Relaxed structures: BaNbP2O8

The amount of Si in BaNbP2O8 was varied, by putting it in place of one P atom in cells of 36 and 24 atoms. In each cell the atoms and the lattice relaxed.

BaNbP2O8 (P-3m1), relaxed in r2SCAN+rVV10:
{"group": "P-3m1", "cell": {"a": 5.239, "c": 7.338}, "sites": [["Ba", "1a", 0, 0, 0], ["Nb", "1b", 0, 0, 0.5], ["O", "2d", "1/3", "2/3", 0.0506], ["O", "6i", 0.1743, 0.3486, 0.3297], ["P", "2d", "1/3", "2/3", 0.2555]]}

BaNbP2O8 (P-3m1), relaxed in HSE06:
{"group": "P-3m1", "cell": {"a": 5.265, "c": 7.416}, "sites": [["Ba", "1a", 0, 0, 0], ["Nb", "1b", 0, 0, 0.5], ["O", "2d", "1/3", "2/3", 0.0604], ["O", "6i", 0.1748, 0.3495, 0.3345], ["P", "2d", "1/3", "2/3", 0.2627]]}

Si substituting for P in BaNbP2O8 (P-3m1), 16.7% Si, relaxed in r2SCAN:
{"group": "R3", "cell": {"a": 9.1, "c": 22.343}, "sites": [["Ba", "9b", 0.0124, 0.6674, 0.6667], ["Nb", "9b", 0.0001, 0.6669, 0.8341], ["O", "3a", 0, 0, 0.3139], ["O", "3a", 0, 0, 0.6471], ["O", "3a", 0, 0, 0.9842], ["O", "9b", 0.0001, 0.8336, 0.8864], ["O", "9b", 0.0004, 0.3326, 0.6864], ["O", "9b", 0.0004, 0.493, 0.1113], ["O", "9b", 0.0077, 0.8457, 0.222], ["O", "9b", 0.1587, 0.3339, 0.7782], ["O", "9b", 0.1595, 0.334, 0.1109], ["O", "9b", 0.1616, 0.1549, 0.5553], ["P", "3a", 0, 0, 0.2467], ["P", "3a", 0, 0, 0.58], ["P", "9b", 0.0008, 0.3334, 0.4203], ["Si", "3a", 0, 0, 0.9135]]}

Si substituting for P in BaNbP2O8 (P-3m1), 16.7% Si, relaxed in PBEsol:
{"group": "R3", "cell": {"a": 9.101, "c": 22.113}, "sites": [["Ba", "9b", 0.0011, 0.6833, 0.3333], ["Nb", "9b", 0.0001, 0.6667, 0.4993], ["O", "3a", 0, 0, 0.0178], ["O", "3a", 0, 0, 0.347], ["O", "3a", 0, 0, 0.6845], ["O", "9b", 0.0001, 0.4926, 0.8885], ["O", "9b", 0.0004, 0.3362, 0.9821], ["O", "9b", 0.0007, 0.4933, 0.5563], ["O", "9b", 0.0008, 0.8332, 0.446], ["O", "9b", 0.0055, 0.8438, 0.7779], ["O", "9b", 0.1608, 0.3339, 0.5561], ["O", "9b", 0.162, 0.1559, 0.1112], ["P", "3a", 0, 0, 0.0858], ["P", "3a", 0, 0, 0.7525], ["P", "9b", 0.0003, 0.3343, 0.2472], ["Si", "3a", 0, 0, 0.4188]]}

Si substituting for P in BaNbP2O8 (P-3m1), 16.7% Si, relaxed in r2SCAN+rVV10:
{"group": "R3", "cell": {"a": 9.078, "c": 22.07}, "sites": [["Ba", "9b", 0.0008, 0.6771, 0.3333], ["Nb", "9b", 0, 0.6664, 0.8326], ["O", "3a", 0, 0, 0.0174], ["O", "3a", 0, 0, 0.347], ["O", "3a", 0, 0, 0.6842], ["O", "9b", 0.0004, 0.3323, 0.649], ["O", "9b", 0.0008, 0.4922, 0.8892], ["O", "9b", 0.0011, 0.4931, 0.5566], ["O", "9b", 0.007, 0.8451, 0.7773], ["O", "9b", 0.1598, 0.3336, 0.556], ["O", "9b", 0.1626, 0.154, 0.1105], ["O", "9b", 0.1667, 0.1662, 0.4464], ["P", "3a", 0, 0, 0.0853], ["P", "3a", 0, 0, 0.7522], ["P", "9b", 0.0009, 0.3334, 0.581], ["Si", "3a", 0, 0, 0.4185]]}

Si substituting for P in BaNbP2O8 (P-3m1), 16.7% Si, relaxed in HSE06:
{"group": "R3", "cell": {"a": 9.092, "c": 22.541}, "sites": [["Ba", "9b", 0.001, 0.6826, 0.9997], ["Nb", "9b", 0.0002, 0.666, 0.1657], ["O", "3a", 0, 0, 0.0186], ["O", "3a", 0, 0, 0.3548], ["O", "3a", 0, 0, 0.6882], ["O", "9b", 0.0003, 0.492, 0.554], ["O", "9b", 0.0003, 0.4928, 0.2213], ["O", "9b", 0.0007, 0.3312, 0.9781], ["O", "9b", 0.001, 0.8338, 0.1152], ["O", "9b", 0.0095, 0.8465, 0.4454], ["O", "9b", 0.1599, 0.3343, 0.2215], ["O", "9b", 0.1631, 0.1534, 0.7788], ["P", "3a", 0, 0, 0.4212], ["P", "3a", 0, 0, 0.7546], ["P", "9b", 0.0002, 0.334, 0.9116], ["Si", "3a", 0, 0, 0.0886]]}

Si substituting for P in BaNbP2O8 (P-3m1), 25% Si, relaxed in r2SCAN:
24
Lattice="5.2541 0 0 -2.6271 4.5502 0 0 0 14.9124" pbc="T T T"
Ba 0 0 -0.001
O 0 3.033 0.363
Si 0 3.033 1.934
O 0 1.538 2.581
O -1.295 3.781 2.581
O 1.295 3.781 2.581
Nb 0 0 3.685
O 1.37 0.791 4.997
O 3.884 0.791 4.997
O 2.627 2.968 4.997
P 2.627 1.517 5.531
O 2.627 1.517 7.038
Ba 0 0 7.434
O 0 3.033 7.882
P 0 3.033 9.384
O 0 1.588 9.927
O -1.252 3.756 9.927
O 1.252 3.756 9.927
Nb 0 0 11.169
O 1.377 0.795 12.39
O 3.877 0.795 12.39
O 2.627 2.96 12.39
P 2.627 1.517 12.944
O 2.627 1.517 14.441

Si substituting for P in BaNbP2O8 (P-3m1), 25% Si, relaxed in PBEsol:
24
Lattice="5.2532 0 0 -2.6266 4.5494 0 0 0 14.7462" pbc="T T T"
Ba 0 0 0.004
O 0 3.033 0.301
Si 0 3.033 1.88
O 0 1.534 2.535
O -1.299 3.783 2.535
O 1.299 3.783 2.535
Nb 0 0 3.643
O 1.363 0.787 4.952
O 3.89 0.787 4.952
O 2.627 2.975 4.952
P 2.627 1.516 5.49
O 2.627 1.516 7.004
Ba 0 0 7.349
O 0 3.033 7.755
P 0 3.033 9.263
O 0 1.58 9.81
O -1.259 3.76 9.81
O 1.259 3.76 9.81
Nb 0 0 11.049
O 1.371 0.791 12.266
O 3.883 0.791 12.266
O 2.627 2.967 12.266
P 2.627 1.516 12.825
O 2.627 1.516 14.328

Si substituting for P in BaNbP2O8 (P-3m1), 25% Si, relaxed in r2SCAN+rVV10:
24
Lattice="5.2425 0 0 -2.6212 4.5401 0 0 0 14.7234" pbc="T T T"
O 0 3.027 0.304
Si 0 3.027 1.875
O 0 1.535 2.528
O -1.292 3.773 2.528
O 1.292 3.773 2.528
Nb 0 0 3.634
O 1.366 0.789 4.944
O 3.876 0.789 4.944
O 2.621 2.963 4.944
P 2.621 1.513 5.482
O 2.621 1.513 6.989
Ba 0 0 7.343
O 0 3.027 7.743
P 0 3.027 9.244
O 0 1.583 9.791
O -1.25 3.749 9.791
O 1.25 3.749 9.791
Nb 0 0 11.034
O 1.373 0.793 12.254
O 3.869 0.793 12.254
O 2.621 2.955 12.254
P 2.621 1.513 12.813
O 2.621 1.513 14.309
Ba 0 0 14.721

Si substituting for P in BaNbP2O8 (P-3m1), 25% Si, relaxed in HSE06:
24
Lattice="5.2506 0 0 -2.6253 4.5472 0 0 0 15.0421" pbc="T T T"
O 0 3.031 0.425
Si 0 3.031 1.992
O 0 1.534 2.639
O -1.296 3.78 2.639
O 1.296 3.78 2.639
Nb 0 0 3.722
O 1.368 0.79 5.026
O 3.882 0.79 5.026
O 2.625 2.967 5.026
P 2.625 1.516 5.556
O 2.625 1.516 7.059
Ba 0 0 7.513
O 0 3.031 7.993
P 0 3.031 9.492
O 0 1.586 10.026
O -1.251 3.754 10.026
O 1.251 3.754 10.026
Nb 0 0 11.257
O 1.375 0.794 12.471
O 3.875 0.794 12.471
O 2.625 2.959 12.471
P 2.625 1.516 13.014
O 2.625 1.516 14.509
Ba 0 0 15.008
